Relaxed structures: PdCuAuIn

Hydrostatic pressure was applied to PdCuAuIn. The atoms and the lattice relaxed at each pressure.

PdCuAuIn (Pmmm), at 1.5 GPa, relaxed in r2SCAN (VASP):
{"group": "Pmmm", "cell": {"a": 3.854, "b": 3.962, "c": 4.166}, "sites": [["Au", "1f", 0.5, 0.5, 0], ["Cu", "1a", 0, 0, 0], ["In", "1d", 0.5, 0, 0.5], ["Pd", "1g", 0, 0.5, 0.5]]}

PdCuAuIn (Pmmm), at 1.5 GPa, relaxed in PBEsol (VASP):
{"group": "Pmmm", "cell": {"a": 3.803, "b": 3.966, "c": 4.119}, "sites": [["Au", "1f", 0.5, 0.5, 0], ["Cu", "1a", 0, 0, 0], ["In", "1d", 0.5, 0, 0.5], ["Pd", "1g", 0, 0.5, 0.5]]}

PdCuAuIn (Pmmm), at 3 GPa, relaxed in r2SCAN (VASP):
{"group": "Pmmm", "cell": {"a": 3.837, "b": 3.955, "c": 4.151}, "sites": [["Au", "1f", 0.5, 0.5, 0], ["Cu", "1a", 0, 0, 0], ["In", "1d", 0.5, 0, 0.5], ["Pd", "1g", 0, 0.5, 0.5]]}

PdCuAuIn (Pmmm), at 3 GPa, relaxed in PBEsol (VASP):
{"group": "Pmmm", "cell": {"a": 3.791, "b": 3.955, "c": 4.105}, "sites": [["Au", "1f", 0.5, 0.5, 0], ["Cu", "1a", 0, 0, 0], ["In", "1d", 0.5, 0, 0.5], ["Pd", "1g", 0, 0.5, 0.5]]}

PdCuAuIn (Pmmm), at 4.5 GPa, relaxed in r2SCAN (VASP):
{"group": "Pmmm", "cell": {"a": 3.821, "b": 3.949, "c": 4.136}, "sites": [["Au", "1f", 0.5, 0.5, 0], ["Cu", "1a", 0, 0, 0], ["In", "1d", 0.5, 0, 0.5], ["Pd", "1g", 0, 0.5, 0.5]]}

PdCuAuIn (Pmmm), at 4.5 GPa, relaxed in PBEsol (VASP):
{"group": "Pmmm", "cell": {"a": 3.78, "b": 3.945, "c": 4.091}, "sites": [["Au", "1f", 0.5, 0.5, 0], ["Cu", "1a", 0, 0, 0], ["In", "1d", 0.5, 0, 0.5], ["Pd", "1g", 0, 0.5, 0.5]]}
